Monoclinic ZrIr2SSe5 from first principles

ZrIr2SSe5 was modelled from ZrPt2SSe5 (Cm; itself made from PtSe2 by substitution) by replacing Pt by Ir.

How was it computed?
Structure relaxed by r2SCAN+rVV10 in our DFT code. Also run on that structure: the hybrid HSE06 (our DFT code). Relaxed separately: rVV10 (our DFT code).

Computing times, on virtual CPUs of a shared AMD EPYC server
Method | k-points | One run
r2SCAN+rVV10 (our DFT code) | 9×9×4 | 2.1 min on 2 CPUs
r2SCAN+rVV10 (VASP) | 9×9×4 | not given
rVV10 (our DFT code) | 9×9×4 | 2.5 min on 1 CPU
LAK (VASP) | 9×9×4 | not given
TM (VASP) | 9×9×4 | not given
HISS (our DFT code) | 5×5×2 | 1.8 min on 2 CPUs
HSE06 (our DFT code) | 9×9×4 | 90 s on 12 CPUs
One run is the wall time to compute the 9-atom cell from scratch, at fixed geometry with those k-points, plus any analysis of its bands, orbitals and charges, which differs between methods.

The formation energy's elemental references include the S8 molecule. HSE06 tends to make a metal's bands too wide and its moments too large, so a GGA is often nearer to measurement. The density of states is a broadened average over interpolated bands, and can be 20% or more from the value at the Fermi level itself.

What does the calculation predict?
Formation energy (eV/atom): r2SCAN+rVV10 gives −0.749, rVV10 gives −0.614
Volume per atom (Å³): r2SCAN+rVV10 gives 21.43, rVV10 gives 22.09
Density of states at E_F (states/eV per atom): r2SCAN+rVV10 gives 0.47, HSE06 gives 0.36, rVV10 gives 0.52

It has no band gap in r2SCAN+rVV10, and the states at the Fermi level are mainly Se p and Ir d. It has none in HSE06 either.

Where are the atoms?
The crystal is monoclinic (Cm). Its primitive cell in fractional coordinates:
a, b, c = 7.119, 7.119, 8.158 Å; α, β, γ = 108.47°, 108.47°, 29.6°
S 0.1717 0.1717 0.1581
Se 0.8032 0.8032 0.8822
Se 0.5388 0.5388 0.8071
Se 0.4842 0.4842 0.1831
Se 0.1338 0.1338 0.5296
Se 0.8646 0.8646 0.4443
Zr 0.3365 0.3365 0.6649
Ir 0.9949 0.9949 0.9796
Ir 0.6724 0.6724 0.3511